V3Ru3Ga2 (R3m)

The starting structure is a calculated one from the Alexandria database (agm005573864).

The geometry is from r2SCAN (our DFT code, 500 eV cutoff) under symmetry constraints. Values from the hybrid HSE06 (our DFT code), PBEsol (our DFT code) and the machine-learned potential PET-MAD-S 1.6 follow a separate relaxation.

Computing times, on virtual CPUs of a shared AMD EPYC server
Method | k-points | One run
r2SCAN (our DFT code) | 11×11×11 | 2.9 min on 1 CPU
r2SCAN (VASP) | 11×11×11 | not given
PBEsol (our DFT code) | 11×11×11 | 1.9 min on 1 CPU
r2SCAN-L (VASP) | 11×11×11 | not given
r2SCAN+SOC (our DFT code) | 11×11×11 | 2.9 min on 2 CPUs
HSEsol (our DFT code) | 9×9×9 | 76 s on 12 CPUs
HSE06 (our DFT code) | 9×9×9 | 90 s on 12 CPUs
PET-MAD-S 1.6 | n/a | under 1 s on 1 CPU
One run is the wall time to compute the 8-atom cell from scratch, at fixed geometry with those k-points, plus any analysis of its bands, orbitals and charges, which differs between methods.

HSE06 tends to make a metal's bands too wide and its moments too large, so a GGA is often nearer to measurement. The density of states is a broadened average over interpolated bands, and can be 20% or more from the value at the Fermi level itself. A review of the runs doubts the density of states from PBEsol (our DFT code), r2SCAN (our DFT code), r2SCAN-L (VASP) and r2SCAN+SOC (our DFT code), as the average over energy may be far from the value at the Fermi level itself, and can even change the other way.

Method | Formation energy (eV/atom) | Volume per atom (Å³) | Bulk modulus (GPa) | Density of states at E_F (states/eV per atom)
r2SCAN | −0.439 | 13.36 | n/a | 0.56
HSE06 | −0.558 | 13.21 | n/a | 0.30
PBEsol | −0.367 | 13.18 | n/a | 0.65
PET-MAD-S 1.6 | −0.407 | 13.47 | 209 | n/a

It has no band gap in r2SCAN, and the states at the Fermi level are mainly V d and Ru d. It has none in HSEsol or HSE06 either.

At 0 K, PET-MAD-S 1.6 finds no imaginary vibration in a supercell of 32 atoms.

The crystal is trigonal, R3m (No. 160, hexagonal axes), with a = 4.227 Å, c = 20.726 Å. Its sites are V 3a (0, 0, 0.9997), 3a (0, 0, 0.1234), 3a (0, 0, 0.4997); Ga 3a (0, 0, 0.2491), 3a (0, 0, 0.7484); Ru 3a (0, 0, 0.3757), 3a (0, 0, 0.6241), 3a (0, 0, 0.8712).